Relaxed structures: SO2

The crystal structure of SO2 was changed from Aea2 to fluorite, anatase or rutile. The composition was held, and the atoms and the lattice relaxed within each structure's symmetry.

SO2 (Fm-3m), unstable to distortion according to a learned potential, relaxed in LDA (SIESTA):
{"group": "Fm-3m", "cell": {"a": 4.856}, "sites": [["O", "8c", 0.25, 0.25, 0.25], ["S", "4a", 0, 0, 0]]}

SO2 (I41/amd), unstable to distortion according to a learned potential, relaxed in LDA (SIESTA):
{"group": "I4_1/amd", "origin": 2, "cell": {"a": 3.887, "c": 8.58}, "sites": [["O", "8e", 0, 0.25, 0.095], ["S", "4a", 0, 0.25, 0.875]]}

SO2 (P42/mnm), unstable to distortion according to a learned potential, relaxed in LDA (SIESTA):
{"group": "P4_2/mnm", "cell": {"a": 4.578, "c": 2.914}, "sites": [["O", "4f", 0.2005, 0.7995, 0.5], ["S", "2a", 0, 0, 0]]}
